Relaxed structures: Na4LiI5

In Na4LiI5, every Na atom was replaced by K, Rb, Ag or Cs. Each began in the structure of Na4LiI5, and the atoms and the lattice relaxed within its symmetry.

K4LiI5 (R-3m), unstable to distortion according to a learned potential, relaxed in PBEsol:
{"group": "R-3m", "cell": {"a": 4.752, "c": 60.112}, "sites": [["I", "3b", 0, 0, 0.5], ["I", "6c", 0, 0, 0.0963], ["I", "6c", 0, 0, 0.3078], ["K", "6c", 0, 0, 0.2019], ["K", "6c", 0, 0, 0.3944], ["Li", "3a", 0, 0, 0]]}

Rb4LiI5 (R-3m), unstable to distortion according to a learned potential, relaxed in PBEsol:
{"group": "R-3m", "cell": {"a": 4.897, "c": 62.604}, "sites": [["I", "3b", 0, 0, 0.5], ["I", "6c", 0, 0, 0.0954], ["I", "6c", 0, 0, 0.3094], ["Li", "3a", 0, 0, 0], ["Rb", "6c", 0, 0, 0.2023], ["Rb", "6c", 0, 0, 0.3931]]}

Ag4LiI5 (R-3m), relaxed in PBEsol:
{"group": "R-3m", "cell": {"a": 4.235, "c": 51.532}, "sites": [["Ag", "6c", 0, 0, 0.2002], ["Ag", "6c", 0, 0, 0.3996], ["I", "3b", 0, 0, 0.5], ["I", "6c", 0, 0, 0.0997], ["I", "6c", 0, 0, 0.3006], ["Li", "3a", 0, 0, 0]]}

Cs4LiI5 (R-3m), unstable to distortion according to a learned potential, relaxed in PBEsol:
{"group": "R-3m", "cell": {"a": 5.064, "c": 65.733}, "sites": [["Cs", "6c", 0, 0, 0.2028], ["Cs", "6c", 0, 0, 0.3916], ["I", "3b", 0, 0, 0.5], ["I", "6c", 0, 0, 0.0944], ["I", "6c", 0, 0, 0.3113], ["Li", "3a", 0, 0, 0]]}

Ag4LiI5 (R-3m), held on the lattice of Na4LiI5, relaxed in r2SCAN:
{"group": "R-3m", "cell": {"a": 4.5, "c": 55.442}, "sites": [["Ag", "6c", 0, 0, 0.1997], ["Ag", "6c", 0, 0, 0.401], ["I", "3b", 0, 0, 0.5], ["I", "6c", 0, 0, 0.1006], ["I", "6c", 0, 0, 0.2988], ["Li", "3a", 0, 0, 0]]}

Ag4LiI5 (R-3m), held on the lattice of Na4LiI5, relaxed in PBEsol:
{"group": "R-3m", "cell": {"a": 4.446, "c": 54.963}, "sites": [["Ag", "6c", 0, 0, 0.1993], ["Ag", "6c", 0, 0, 0.402], ["I", "3b", 0, 0, 0.5], ["I", "6c", 0, 0, 0.1013], ["I", "6c", 0, 0, 0.297], ["Li", "3a", 0, 0, 0]]}
